Relaxed structures: TaMnCo2

One point defect at a time was put into TaMnCo2: Mn vacancy; Co vacancy; Ta vacancy. The perfect cell has 32 atoms. Its lattice was held, and the atoms relaxed.

TaMnCo2 (Fm-3m), spin-polarized, relaxed in r2SCAN+rVV10:
{"group": "Fm-3m", "cell": {"a": 5.93}, "sites": [["Co", "8c", 0.25, 0.25, 0.25], ["Mn", "4b", 0, 0, 0.5], ["Ta", "4a", 0, 0, 0]]}

A neutral Mn vacancy in TaMnCo2 (Fm-3m), 32-atom cell, spin-polarized, relaxed in r2SCAN:
{"group": "Fm-3m", "cell": {"a": 11.899}, "sites": [["Co", "32f", 0.1243, 0.1243, 0.1243], ["Co", "32f", 0.126, 0.126, 0.374], ["Mn", "4a", 0, 0, 0], ["Mn", "24d", 0, 0.25, 0.25], ["Ta", "8c", 0.25, 0.25, 0.25], ["Ta", "24e", 0, 0, 0.254]]}

A neutral Mn vacancy in TaMnCo2 (Fm-3m), 32-atom cell, spin-polarized, relaxed in PBEsol:
{"group": "Fm-3m", "cell": {"a": 11.753}, "sites": [["Co", "32f", 0.1242, 0.1242, 0.1242], ["Co", "32f", 0.1253, 0.1253, 0.3748], ["Mn", "4a", 0, 0, 0], ["Mn", "24d", 0, 0.25, 0.25], ["Ta", "8c", 0.25, 0.25, 0.25], ["Ta", "24e", 0, 0, 0.2535]]}

A neutral Mn vacancy in TaMnCo2 (Fm-3m), 32-atom cell, spin-polarized, relaxed in r2SCAN+rVV10:
{"group": "Fm-3m", "cell": {"a": 11.86}, "sites": [["Co", "32f", 0.1243, 0.1243, 0.1243], ["Co", "32f", 0.1259, 0.1259, 0.3741], ["Mn", "4a", 0, 0, 0], ["Mn", "24d", 0, 0.25, 0.25], ["Ta", "8c", 0.25, 0.25, 0.25], ["Ta", "24e", 0, 0, 0.2541]]}

A neutral Co vacancy in TaMnCo2 (Fm-3m), 32-atom cell, spin-polarized, relaxed in r2SCAN:
{"group": "F-43m", "cell": {"a": 11.899}, "sites": [["Co", "4b", 0, 0, 0.5], ["Co", "4c", 0.25, 0.25, 0.25], ["Co", "4d", 0.25, 0.25, 0.75], ["Co", "24f", 0, 0, 0.2518], ["Co", "24g", 0.0001, 0.25, 0.25], ["Mn", "16e", 0.1237, 0.1237, 0.8763], ["Mn", "16e", 0.1263, 0.1263, 0.3737], ["Ta", "16e", 0.1204, 0.1204, 0.1204], ["Ta", "16e", 0.1248, 0.1248, 0.6248]]}

A neutral Co vacancy in TaMnCo2 (Fm-3m), 32-atom cell, spin-polarized, relaxed in PBEsol:
{"group": "F-43m", "cell": {"a": 11.753}, "sites": [["Co", "4b", 0, 0, 0.5], ["Co", "4c", 0.25, 0.25, 0.25], ["Co", "4d", 0.25, 0.25, 0.75], ["Co", "24f", 0, 0, 0.2523], ["Co", "24g", 0.0002, 0.25, 0.25], ["Mn", "16e", 0.1239, 0.1239, 0.8761], ["Mn", "16e", 0.1265, 0.1265, 0.3735], ["Ta", "16e", 0.1194, 0.1194, 0.1194], ["Ta", "16e", 0.1249, 0.1249, 0.6249]]}

A neutral Co vacancy in TaMnCo2 (Fm-3m), 32-atom cell, spin-polarized, relaxed in r2SCAN+rVV10:
{"group": "F-43m", "cell": {"a": 11.86}, "sites": [["Co", "4b", 0, 0, 0.5], ["Co", "4c", 0.25, 0.25, 0.25], ["Co", "4d", 0.25, 0.25, 0.75], ["Co", "24f", 0, 0, 0.2519], ["Co", "24g", 0.0001, 0.25, 0.25], ["Mn", "16e", 0.1237, 0.3763, 0.6237], ["Mn", "16e", 0.1263, 0.1263, 0.3737], ["Ta", "16e", 0.1203, 0.1203, 0.1203], ["Ta", "16e", 0.1248, 0.1248, 0.6248]]}

A neutral Ta vacancy in TaMnCo2 (Fm-3m), 32-atom cell, spin-polarized, relaxed in r2SCAN:
{"group": "Fm-3m", "cell": {"a": 11.899}, "sites": [["Co", "32f", 0.1244, 0.1244, 0.3756], ["Co", "32f", 0.1263, 0.1263, 0.1263], ["Mn", "8c", 0.25, 0.25, 0.25], ["Mn", "24e", 0, 0, 0.2447], ["Ta", "4b", 0, 0, 0.5], ["Ta", "24d", 0, 0.25, 0.25]]}

A neutral Ta vacancy in TaMnCo2 (Fm-3m), 32-atom cell, spin-polarized, relaxed in PBEsol:
{"group": "Fm-3m", "cell": {"a": 11.753}, "sites": [["Co", "32f", 0.124, 0.124, 0.124], ["Co", "32f", 0.1245, 0.1245, 0.3755], ["Mn", "8c", 0.25, 0.25, 0.25], ["Mn", "24e", 0, 0, 0.246], ["Ta", "4b", 0, 0, 0.5], ["Ta", "24d", 0, 0.25, 0.25]]}

A neutral Ta vacancy in TaMnCo2 (Fm-3m), 32-atom cell, spin-polarized, relaxed in r2SCAN+rVV10:
{"group": "Fm-3m", "cell": {"a": 11.86}, "sites": [["Co", "32f", 0.1244, 0.1244, 0.3756], ["Co", "32f", 0.126, 0.126, 0.126], ["Mn", "8c", 0.25, 0.25, 0.25], ["Mn", "24e", 0, 0, 0.2447], ["Ta", "4b", 0, 0, 0.5], ["Ta", "24d", 0, 0.25, 0.25]]}
